Relaxed structures: BP

In BP, a fraction x of the P atoms was replaced by As. Every composition used one cell of 8 atoms with 4 of these sites, and the atoms and the lattice relaxed.

BP (started in P63mc), relaxed in MS-B86bl (VASP):
{"group": "Cmc2_1", "cell": {"a": 3.2, "b": 5.542, "c": 5.303}, "sites": [["B", "4a", 0, 0.3333, 0.4992], ["P", "4a", 0, 0.3334, 0.1248]]}

B4AsP3 (Cm), relaxed in LDA (GPAW):
{"group": "Cm", "cell": {"a": 11.986, "b": 3.203, "c": 5.549, "beta": 117.54}, "sites": [["As", "2a", 0.1872, 0, 0.8553], ["B", "2a", 0.0009, 0.5, 0.1667], ["B", "2a", 0.2512, 0, 0.5758], ["B", "2a", 0.2549, 0.5, 0.0972], ["B", "2a", 0.495, 0.5, 0.6624], ["P", "2a", 0.1882, 0.5, 0.3534], ["P", "2a", 0.4357, 0, 0.7687], ["P", "2a", 0.4388, 0.5, 0.2724]]}

B4AsP3 (Cm), relaxed in MS-B86bl (VASP):
{"group": "Cm", "cell": {"a": 12.132, "b": 3.245, "c": 5.622, "beta": 117.57}, "sites": [["As", "2a", 0.1873, 0, 0.8555], ["B", "2a", 0.0008, 0.5, 0.1667], ["B", "2a", 0.2512, 0, 0.5753], ["B", "2a", 0.2551, 0.5, 0.0977], ["B", "2a", 0.4947, 0.5, 0.6622], ["P", "2a", 0.1884, 0.5, 0.3534], ["P", "2a", 0.4357, 0, 0.7686], ["P", "2a", 0.4388, 0.5, 0.2727]]}

B2AsP (Cm), relaxed in r2SCAN+D3(BJ) (our DFT code):
{"group": "Cm", "cell": {"a": 12.208, "b": 3.263, "c": 5.654, "beta": 117.53}, "sites": [["As", "2a", 0.0643, 0.5, 0.2327], ["As", "2a", 0.3114, 0.5, 0.1435], ["B", "2a", 0.0006, 0, 0.342], ["B", "2a", 0.245, 0, 0.9022], ["B", "2a", 0.2541, 0.5, 0.43], ["B", "2a", 0.4983, 0, 0.8241], ["P", "2a", 0.0607, 0, 0.7255], ["P", "2a", 0.3135, 0, 0.6479]]}

B2AsP (Cm), relaxed in MS-B86bl (VASP):
{"group": "Cm", "cell": {"a": 12.292, "b": 3.29, "c": 5.703, "beta": 117.55}, "sites": [["As", "2a", 0.0644, 0.5, 0.2329], ["As", "2a", 0.3112, 0.5, 0.1433], ["B", "2a", 0.0007, 0, 0.3427], ["B", "2a", 0.2447, 0, 0.9011], ["B", "2a", 0.2546, 0.5, 0.4314], ["B", "2a", 0.4983, 0, 0.8235], ["P", "2a", 0.0605, 0, 0.725], ["P", "2a", 0.3136, 0, 0.6482]]}

B4As3P (Cm), relaxed in LDA (GPAW):
{"group": "Cm", "cell": {"a": 12.3, "b": 3.29, "c": 5.699, "beta": 117.57}, "sites": [["As", "2a", 0.1861, 0.5, 0.0193], ["As", "2a", 0.1892, 0, 0.5227], ["As", "2a", 0.437, 0, 0.1052], ["B", "2a", 0.2501, 0, 0.9176], ["B", "2a", 0.256, 0.5, 0.4217], ["B", "2a", 0.4962, 0, 0.8207], ["B", "2a", 0.4997, 0.5, 0.3421], ["P", "2a", 0.4376, 0.5, 0.6026]]}

B4As3P (Cm), relaxed in MS-B86bl (VASP):
{"group": "Cm", "cell": {"a": 12.466, "b": 3.337, "c": 5.782, "beta": 117.59}, "sites": [["As", "2a", 0.1862, 0.5, 0.0194], ["As", "2a", 0.1894, 0, 0.5229], ["As", "2a", 0.437, 0, 0.1053], ["B", "2a", 0.25, 0, 0.9176], ["B", "2a", 0.2562, 0.5, 0.4219], ["B", "2a", 0.496, 0, 0.8201], ["B", "2a", 0.4996, 0.5, 0.3423], ["P", "2a", 0.4376, 0.5, 0.6024]]}

BAs (P63mc), relaxed in LDA (GPAW):
{"group": "P6_3mc", "cell": {"a": 3.333, "c": 5.521}, "sites": [["As", "2b", "1/3", "2/3", 0.625], ["B", "2b", "1/3", "2/3", 0.999]]}

BAs (P63mc), relaxed in MS-B86bl (VASP):
{"group": "P6_3mc", "cell": {"a": 3.384, "c": 5.598}, "sites": [["As", "2b", "1/3", "2/3", 0.6248], ["B", "2b", "1/3", "2/3", 0.9992]]}
